Crystal record: Cr2Ir (Cmcm)

This crystal was modelled from Fe2Ir (Cmcm) by replacing Fe by Cr.

Quantum ESPRESSO relaxed the cell in PBEsol, with GBRV 1.5 ultrasoft PBEsol pseudopotentials, cutoffs of 50 Ry for the orbitals and 400 Ry for the density, and Gaussian smearing of 0.1 eV. A copy was also relaxed with the machine-learned potential MACE-MPA-0.

Computing times, on virtual CPUs of a shared AMD EPYC server
Method | k-points | One run
PBEsol (Quantum ESPRESSO) | 15×10×15 | 5.3 min on 16 CPUs
r2SCAN (VASP) | 15×10×15 | not given
MACE-MPA-0 | n/a | under 1 s on 1 CPU
One run is the wall time to compute the 6-atom cell from scratch, at fixed geometry with those k-points, plus any analysis of its bands, orbitals and charges, which differs between methods.

The properties listed below are for a state with no moment on Cr. The density of states is a broadened average over interpolated bands, and can be 20% or more from the value at the Fermi level itself.

The crystal is orthorhombic (Cmcm). Its primitive cell in POSCAR format:
Cr2Ir
1.0
2.6436 0 0
0 0 4.1275
1.3218 -6.7831 0
Cr Ir
4 2
Direct
0.0578 0.75 0.8844
0.9422 0.25 0.1156
0.7323 0.75 0.5353
0.2677 0.25 0.4647
0.3908 0.75 0.2184
0.6092 0.25 0.7816

Method | Formation energy (eV/atom) | Volume per atom (Å³) | Bulk modulus (GPa) | Density of states at E_F (states/eV per atom)
PBEsol | −0.023 | 12.34 | n/a | 1.22
MACE-MPA-0 | −0.034 | 12.91 | 156 | n/a

It has no band gap in PBEsol, and the states at the Fermi level are mainly Cr d.

At 0 K, MACE-MPA-0 finds no imaginary vibration in a supercell of 48 atoms.